Relaxed structures: LiPd2Sn

Films of LiPd2Sn with (110) faces were cut to different thicknesses. Each has the bulk's composition, and bare surfaces. The in-plane lattice was held at the bulk's, and all atoms relaxed.

The (110) surface of LiPd2Sn (Fm-3m), 4.4 Å film, relaxed in r2SCAN (VASP):
8
Lattice="4.4527 0 0 0 6.2971 0 0 0 15.2133" pbc="T T F"
Li 2.226 0 6.146
Sn 2.226 3.149 6.363
Pd 0 1.727 6.768
Pd 0 4.57 6.768
Pd 2.226 1.422 8.446
Pd 2.226 4.876 8.446
Sn 0 0 8.851
Li 0 3.149 9.068

The (110) surface of LiPd2Sn (Fm-3m), 4.4 Å film, relaxed in PBEsol (VASP):
8
Lattice="4.4218 0 0 0 6.2533 0 0 0 15.2133" pbc="T T F"
Li 2.211 0 6.153
Sn 2.211 3.127 6.358
Pd 0 1.712 6.772
Pd 0 4.541 6.772
Pd 2.211 1.414 8.441
Pd 2.211 4.839 8.441
Sn 0 0 8.855
Li 0 3.127 9.06

The (110) surface of LiPd2Sn (Fm-3m), 6.6 Å film, relaxed in r2SCAN (VASP):
12
Lattice="4.4527 0 0 0 6.2971 0 0 0 17.4265" pbc="T T F"
Li 2.226 0 6.327
Sn 2.226 3.149 6.44
Pd 0 1.69 6.684
Pd 0 4.607 6.684
Sn 0 0 8.713
Pd 2.226 1.576 8.713
Li 0 3.149 8.713
Pd 2.226 4.721 8.713
Pd 0 1.69 10.743
Pd 0 4.607 10.743
Sn 2.226 3.149 10.987
Li 2.226 0 11.099

The (110) surface of LiPd2Sn (Fm-3m), 6.6 Å film, relaxed in PBEsol (VASP):
12
Lattice="4.4218 0 0 0 6.2533 0 0 0 17.4265" pbc="T T F"
Li 2.211 0 6.316
Sn 2.211 3.127 6.451
Pd 0 1.675 6.694
Pd 0 4.578 6.694
Sn 0 0 8.713
Pd 2.211 1.561 8.713
Li 0 3.127 8.713
Pd 2.211 4.692 8.713
Pd 0 1.675 10.732
Pd 0 4.578 10.732
Sn 2.211 3.127 10.976
Li 2.211 0 11.111

The (110) surface of LiPd2Sn (Fm-3m), 8.9 Å film, relaxed in r2SCAN (VASP):
16
Lattice="4.4527 0 0 0 6.2971 0 0 0 19.6398" pbc="T T F"
Li 2.226 0 6.26
Sn 2.226 3.149 6.336
Pd 0 1.717 6.705
Pd 0 4.58 6.705
Sn 0 0 8.709
Pd 2.226 1.609 8.674
Pd 2.226 4.688 8.674
Li 0 3.149 8.834
Li 2.226 0 10.806
Sn 2.226 3.149 10.93
Pd 0 1.539 10.966
Pd 0 4.758 10.966
Pd 2.226 1.431 12.935
Pd 2.226 4.866 12.935
Sn 0 0 13.304
Li 0 3.149 13.379

The (110) surface of LiPd2Sn (Fm-3m), 8.9 Å film, relaxed in PBEsol (VASP):
16
Lattice="4.4218 0 0 0 6.2533 0 0 0 19.6398" pbc="T T F"
Li 2.211 0 6.324
Sn 2.211 3.127 6.354
Pd 0 1.703 6.724
Pd 0 4.55 6.724
Sn 0 0 8.724
Pd 2.211 1.597 8.678
Pd 2.211 4.656 8.678
Li 0 3.127 8.838
Li 2.211 0 10.802
Sn 2.211 3.127 10.916
Pd 0 1.529 10.962
Pd 0 4.724 10.962
Pd 2.211 1.423 12.915
Pd 2.211 4.83 12.915
Sn 0 0 13.285
Li 0 3.127 13.315
